Relaxed structures: WHf3Se2Te6

In WHf3Se2Te6, every W atom was replaced by Ti, Nb, Sn or Ta. Each began in the structure of WHf3Se2Te6, and the atoms and the lattice relaxed within its symmetry.

WHf3Se2Te6 (P3m1), relaxed in rev-vdW-DF2 (Quantum ESPRESSO):
{"group": "P3m1", "cell": {"a": 3.727, "c": 27.612}, "sites": [["Hf", "1a", 0, 0, 0.1218], ["Hf", "1b", "1/3", "2/3", 0.3812], ["Hf", "1b", "1/3", "2/3", 0.8595], ["Se", "1a", 0, 0, 0.8022], ["Se", "1b", "1/3", "2/3", 0.6911], ["Te", "1a", 0, 0, 0.3127], ["Te", "1a", 0, 0, 0.4501], ["Te", "1a", 0, 0, 0.93], ["Te", "1b", "1/3", "2/3", 0.053], ["Te", "1b", "1/3", "2/3", 0.1906], ["Te", "1b", "1/3", "2/3", 0.5716], ["W", "1a", 0, 0, 0.6362]]}
